Crystal record: K4NiP2S8 (P-1)

This crystal was derived from K4PdP2S8 (P-1) by replacing Pd by Ni.

Our DFT code relaxed the cell in HSE06, with our DFT code's soft PAW datasets, plane waves to 420 eV, Gaussian smearing of 0.02 eV, and energies, forces and stresses corrected to twice the k-points along each axis by r2SCAN's change. A copy was also relaxed with r2SCAN (our DFT code) and the machine-learned potential MACE-MPA-0+D3(BJ).

Computing times, on virtual CPUs of a shared AMD EPYC server
Method | k-points | One run
HSE06 (our DFT code) | 3×3×2 | 58 s on 2 CPUs
r2SCAN (our DFT code) | 4×4×3 | 1.9 min on 1 CPU
r2SCAN+rVV10 (our DFT code) | 4×4×3 | 1.9 min on 2 CPUs
G0W0@r2SCAN (VASP) | 2×2×1 | not given
evGW0@PBEsol (VASP) | 2×2×1 | not given
MACE-MPA-0+D3(BJ) | n/a | under 1 s on 1 CPU
One run is the wall time to compute the 15-atom cell from scratch, at fixed geometry with those k-points, plus any analysis of its bands, orbitals and charges, which differs between methods. Semilocal runs correct the energies, forces and stresses of HSE06 (our DFT code) for a coarse k-mesh, and a single run's time leaves them out.

The properties listed below are for a state with no moment on Ni. The formation energy's elemental references include orthorhombic P and the S8 molecule. The HSE06 k-mesh is coarse, which can put its gap about 0.05 eV off.

Property | HSE06 | r2SCAN | MACE-MPA-0+D3(BJ)
Band gap (eV) | 3.07 | 1.55 | n/a
Formation energy (eV/atom) | −0.969 | −1.005 | −0.942
Volume per atom (Å³) | 27.11 | 26.06 | 24.59
Bulk modulus (GPa) | n/a | n/a | 20
Shear modulus (GPa) | n/a | n/a | 8

The self-consistent evGW0@PBEsol in the program VASP gives a band gap of 3.06 eV.

At 0 K, HSE06 finds no imaginary vibration at the zone centre.

{"space_group": "P-1 (No. 2)", "abc_angstrom": [6.518, 6.945, 9.152], "angles": [85.13, 81.54, 84.26], "sites": [["P", "2i", 0.1704, 0.2585, 0.7435], ["S", "2i", 0.1313, 0.8051, 0.1743], ["S", "2i", 0.7694, 0.4833, 0.1955], ["S", "2i", 0.2352, 0.2401, 0.5221], ["S", "2i", 0.3086, 0.032, 0.8666], ["K", "2i", 0.7365, 0.2326, 0.4961], ["K", "2i", 0.2767, 0.3342, 0.1374], ["Ni", "1a", 0, 0, 0]]}